Relaxed structures: Zr3CN2

Shear strain was applied to Zr3CN2 between [001] and [010]. The strain is the decrease of the right angle between them, in hundredths of a radian. Indices refer to the conventional cell of the ordered crystal (Immm). On the cubic axes of the simpler crystal in which C and N aren't told apart, [001] is of the type <110> and [010] is of the type <100>. Only the atoms relaxed in the strained cells.

Zr3CN2 (Immm), relaxed in r2SCAN (VASP):
{"group": "Immm", "cell": {"a": 3.275, "b": 4.622, "c": 9.842}, "sites": [["C", "2d", 0, 0.5, 0], ["N", "4j", 0, 0.5, 0.3344], ["Zr", "2a", 0, 0, 0], ["Zr", "4i", 0, 0, 0.336]]}

Zr3CN2 (Immm), +1.2% shear strain between [001] and [010], relaxed in r2SCAN (VASP):
{"group": "C2/m", "cell": {"a": 10.823, "b": 3.275, "c": 4.622, "beta": 114.59}, "sites": [["C", "2c", 0, 0, 0.5], ["N", "4i", 0.1655, 0.5, 0.1649], ["Zr", "2a", 0, 0, 0], ["Zr", "4i", 0.164, 0.5, 0.6638]]}

Zr3CN2 (Immm), +1.2% shear strain between [001] and [010], relaxed in PBEsol (Quantum ESPRESSO):
{"group": "C2/m", "cell": {"a": 10.734, "b": 3.251, "c": 4.586, "beta": 114.61}, "sites": [["C", "2c", 0, 0, 0.5], ["N", "4i", 0.1656, 0.5, 0.1651], ["Zr", "2a", 0, 0, 0], ["Zr", "4i", 0.165, 0.5, 0.6649]]}

Zr3CN2 (Immm), +2.4% shear strain between [001] and [010], relaxed in r2SCAN (VASP):
{"group": "C2/m", "cell": {"a": 10.773, "b": 3.275, "c": 4.622, "beta": 114.03}, "sites": [["C", "2c", 0, 0, 0.5], ["N", "4i", 0.1655, 0.5, 0.1643], ["Zr", "2a", 0, 0, 0], ["Zr", "4i", 0.164, 0.5, 0.6637]]}

Zr3CN2 (Immm), +2.4% shear strain between [001] and [010], relaxed in PBEsol (Quantum ESPRESSO):
{"group": "C2/m", "cell": {"a": 10.684, "b": 3.251, "c": 4.587, "beta": 114.04}, "sites": [["C", "2c", 0, 0, 0.5], ["N", "4i", 0.1656, 0.5, 0.1645], ["Zr", "2a", 0, 0, 0], ["Zr", "4i", 0.165, 0.5, 0.6647]]}

Zr3CN2 (Immm), +3.6% shear strain between [001] and [010], relaxed in r2SCAN (VASP):
{"group": "C2/m", "cell": {"a": 10.723, "b": 3.275, "c": 4.623, "beta": 113.46}, "sites": [["C", "2c", 0, 0, 0.5], ["N", "4i", 0.1655, 0.5, 0.1637], ["Zr", "2a", 0, 0, 0], ["Zr", "4i", 0.1641, 0.5, 0.6635]]}

Zr3CN2 (Immm), +3.6% shear strain between [001] and [010], relaxed in PBEsol (Quantum ESPRESSO):
{"group": "C2/m", "cell": {"a": 10.635, "b": 3.251, "c": 4.587, "beta": 113.47}, "sites": [["C", "2c", 0, 0, 0.5], ["N", "4i", 0.1656, 0.5, 0.164], ["Zr", "2a", 0, 0, 0], ["Zr", "4i", 0.1651, 0.5, 0.6646]]}
